Relaxed structures: NaOH

The amount of P in a sheet of NaOH was varied, by putting it in place of one O atom in cells of 54, 24 and 12 atoms. In each cell the atoms and the in-plane lattice relaxed.

A sheet of NaOH, relaxed in r2SCAN (our DFT code):
6
Lattice="-4.294 0 0 0 -4.294 0 0 0 16.9805" pbc="T T F"
H -1.916 -4.063 6.669
O -1.916 -4.063 7.629
Na -4.063 -4.063 8.49
Na -1.916 -1.916 8.49
O -4.063 -1.916 9.352
H -4.063 -1.916 10.311

A sheet of NaOH, relaxed in PBE (our DFT code):
6
Lattice="-4.3595 0 0 0 -4.3595 0 0 0 16.9805" pbc="T T F"
H -1.946 -4.125 6.656
O -1.946 -4.125 7.624
Na -4.125 -4.125 8.49
Na -1.946 -1.946 8.49
O -4.125 -1.946 9.356
H -4.125 -1.946 10.325

A sheet of NaOH, relaxed in PBEsol (GPAW):
6
Lattice="-4.3168 0 0 0 -4.3168 0 0 0 16.9805" pbc="T T F"
H -1.927 -4.085 6.658
O -1.927 -4.085 7.63
Na -4.085 -4.085 8.49
Na -1.927 -1.927 8.49
O -4.085 -1.927 9.35
H -4.085 -1.927 10.322

A sheet of NaOH, relaxed in revTPSS (VASP):
6
Lattice="-4.3418 0 0 0 -4.3418 0 0 0 16.9805" pbc="T T F"
H -1.938 -4.109 6.659
O -1.938 -4.109 7.627
Na -4.109 -4.109 8.49
Na -1.938 -1.938 8.49
O -4.109 -1.938 9.353
H -4.109 -1.938 10.322

P substituting for O in a sheet of NaOH, 25% P, spin-polarized, relaxed in r2SCAN (our DFT code):
12
Lattice="4.4696 -4.4696 0 4.4696 4.4696 0 0 0 16.9805" pbc="T T F"
H 2.475 0.24 6.551
H 6.944 0.24 6.551
O 2.475 0.24 7.513
O 6.944 0.24 7.513
Na 2.368 -1.995 8.337
Na 0.24 0.134 8.337
Na 4.71 0.346 8.337
Na 2.581 2.475 8.337
O 4.71 2.475 9.036
P 4.71 -1.995 9.981
H 4.71 2.475 9.997
H 4.71 -1.995 11.393

P substituting for O in a sheet of NaOH, 25% P, spin-polarized, relaxed in PBE (our DFT code):
12
Lattice="4.5479 -4.5479 0 4.5479 4.5479 0 0 0 16.9805" pbc="T T F"
H 2.518 0.244 6.549
H 7.066 0.244 6.549
O 2.518 0.244 7.52
O 7.066 0.244 7.52
Na 2.406 -2.03 8.344
Na 0.244 0.132 8.344
Na 4.792 0.356 8.344
Na 2.63 2.518 8.344
O 4.792 2.518 9.043
P 4.792 -2.03 9.945
H 4.792 2.518 10.013
H 4.792 -2.03 11.369

P substituting for O in a sheet of NaOH, 25% P, spin-polarized, relaxed in PBEsol (GPAW):
12
Lattice="4.4989 -4.4989 0 4.4989 4.4989 0 0 0 16.9805" pbc="T T F"
H 2.491 0.242 6.553
H 6.99 0.242 6.553
O 2.491 0.242 7.527
O 6.99 0.242 7.527
Na 2.383 -2.008 8.342
Na 0.242 0.133 8.342
Na 4.741 0.35 8.342
Na 2.599 2.491 8.342
O 4.741 2.491 9.041
P 4.741 -2.008 9.937
H 4.741 2.491 10.014
H 4.741 -2.008 11.366

P substituting for O in a sheet of NaOH, 25% P, spin-polarized, relaxed in revTPSS (VASP):
12
Lattice="4.5395 -4.5395 0 4.5395 4.5395 0 0 0 16.9805" pbc="T T F"
H 2.514 0.244 6.555
H 7.053 0.244 6.555
O 2.514 0.244 7.526
O 7.053 0.244 7.526
Na 2.394 -2.026 8.337
Na 0.244 0.124 8.337
Na 4.783 0.364 8.337
Na 2.633 2.514 8.337
O 4.783 2.514 9.037
P 4.783 -2.026 9.955
H 4.783 2.514 10.006
H 4.783 -2.026 11.374
